Relaxed structures: HfTi4C5

A uniaxial stress strained HfTi4C5 along [11-20]. Positive strain is tensile. Indices refer to the conventional cell of the ordered crystal (R-3m). On the cubic axes of the simpler crystal in which Ti and Hf aren't told apart, [11-20] is of the type <110>. The atoms and the rest of the lattice relaxed, so that the only stress is the imposed one.

HfTi4C5 (R-3m), relaxed in PBEsol (VASP):
{"group": "R-3m", "cell": {"a": 3.089, "c": 37.682}, "sites": [["C", "3a", 0, 0, 0], ["C", "6c", 0, 0, 0.203], ["C", "6c", 0, 0, 0.3985], ["Hf", "3b", 0, 0, 0.5], ["Ti", "6c", 0, 0, 0.0977], ["Ti", "6c", 0, 0, 0.3008]]}

HfTi4C5 (R-3m), -3% uniaxial strain along [11-20], relaxed in r2SCAN (VASP):
{"group": "C2/m", "cell": {"a": 5.425, "b": 3.021, "c": 12.884, "beta": 97.97}, "sites": [["C", "2a", 0, 0, 0], ["C", "4i", 0.1023, 0.5, 0.8042], ["C", "4i", 0.2045, 0, 0.6083], ["Hf", "2d", 0, 0.5, 0.5], ["Ti", "4i", 0.0967, 0, 0.2937], ["Ti", "4i", 0.1989, 0.5, 0.0979]]}

HfTi4C5 (R-3m), -3% uniaxial strain along [11-20], relaxed in PBEsol (VASP):
{"group": "C2/m", "cell": {"a": 5.381, "b": 2.996, "c": 12.778, "beta": 97.82}, "sites": [["C", "2a", 0, 0, 0], ["C", "4i", 0.1023, 0.5, 0.8046], ["C", "4i", 0.2046, 0, 0.6092], ["Hf", "2d", 0, 0.5, 0.5], ["Ti", "4i", 0.0965, 0, 0.2932], ["Ti", "4i", 0.1988, 0.5, 0.0977]]}

HfTi4C5 (R-3m), -1.5% uniaxial strain along [11-20], relaxed in r2SCAN (VASP):
{"group": "C2/m", "cell": {"a": 5.409, "b": 3.067, "c": 12.84, "beta": 98.03}, "sites": [["C", "2a", 0, 0, 0], ["C", "4i", 0.1018, 0.5, 0.8042], ["C", "4i", 0.2036, 0, 0.6083], ["Hf", "2d", 0, 0.5, 0.5], ["Ti", "4i", 0.0973, 0, 0.2937], ["Ti", "4i", 0.1991, 0.5, 0.0979]]}

HfTi4C5 (R-3m), -1.5% uniaxial strain along [11-20], relaxed in PBEsol (VASP):
{"group": "C2/m", "cell": {"a": 5.365, "b": 3.043, "c": 12.731, "beta": 97.96}, "sites": [["C", "2a", 0, 0, 0], ["C", "4i", 0.1019, 0.5, 0.8046], ["C", "4i", 0.2038, 0, 0.6091], ["Hf", "2d", 0, 0.5, 0.5], ["Ti", "4i", 0.0971, 0, 0.2932], ["Ti", "4i", 0.199, 0.5, 0.0977]]}

HfTi4C5 (R-3m), +1.5% uniaxial strain along [11-20], relaxed in r2SCAN (VASP):
{"group": "C2/m", "cell": {"a": 5.379, "b": 3.161, "c": 12.761, "beta": 98.09}, "sites": [["C", "2a", 0, 0, 0], ["C", "4i", 0.1009, 0.5, 0.8042], ["C", "4i", 0.2018, 0, 0.6081], ["Hf", "2d", 0, 0.5, 0.5], ["Ti", "4i", 0.0985, 0, 0.2937], ["Ti", "4i", 0.1995, 0.5, 0.0979]]}

HfTi4C5 (R-3m), +1.5% uniaxial strain along [11-20], relaxed in PBEsol (VASP):
{"group": "C2/m", "cell": {"a": 5.336, "b": 3.135, "c": 12.644, "beta": 98.17}, "sites": [["C", "2a", 0, 0, 0], ["C", "4i", 0.1011, 0.5, 0.8046], ["C", "4i", 0.2022, 0, 0.609], ["Hf", "2d", 0, 0.5, 0.5], ["Ti", "4i", 0.0983, 0, 0.2932], ["Ti", "4i", 0.1994, 0.5, 0.0977]]}

HfTi4C5 (R-3m), +3% uniaxial strain along [11-20], relaxed in r2SCAN (VASP):
{"group": "C2/m", "cell": {"a": 5.364, "b": 3.207, "c": 12.722, "beta": 98.08}, "sites": [["C", "2a", 0, 0, 0], ["C", "4i", 0.1005, 0.5, 0.8042], ["C", "4i", 0.2009, 0, 0.608], ["Hf", "2d", 0, 0.5, 0.5], ["Ti", "4i", 0.0991, 0, 0.2937], ["Ti", "4i", 0.1997, 0.5, 0.0979]]}

HfTi4C5 (R-3m), +3% uniaxial strain along [11-20], relaxed in PBEsol (VASP):
{"group": "C2/m", "cell": {"a": 5.322, "b": 3.182, "c": 12.6, "beta": 98.24}, "sites": [["C", "2a", 0, 0, 0], ["C", "4i", 0.1007, 0.5, 0.8046], ["C", "4i", 0.2015, 0, 0.6089], ["Hf", "2d", 0, 0.5, 0.5], ["Ti", "4i", 0.0989, 0, 0.2932], ["Ti", "4i", 0.1996, 0.5, 0.0977]]}

HfTi4C5 (R-3m), +3% uniaxial strain along [11-20], other dimensions held, relaxed in r2SCAN (VASP):
{"group": "C2/m", "cell": {"a": 5.394, "b": 3.207, "c": 12.801, "beta": 98.07}, "sites": [["C", "2a", 0, 0, 0], ["C", "4i", 0.1006, 0.5, 0.8041], ["C", "4i", 0.2011, 0, 0.6078], ["Hf", "2d", 0, 0.5, 0.5], ["Ti", "4i", 0.099, 0, 0.2938], ["Ti", "4i", 0.1997, 0.5, 0.0979]]}

HfTi4C5 (R-3m), +3% uniaxial strain along [11-20], other dimensions held, relaxed in PBEsol (VASP):
{"group": "C2/m", "cell": {"a": 5.351, "b": 3.182, "c": 12.687, "beta": 98.08}, "sites": [["C", "2a", 0, 0, 0], ["C", "4i", 0.1007, 0.5, 0.8045], ["C", "4i", 0.2015, 0, 0.6087], ["Hf", "2d", 0, 0.5, 0.5], ["Ti", "4i", 0.0989, 0, 0.2933], ["Ti", "4i", 0.1996, 0.5, 0.0978]]}
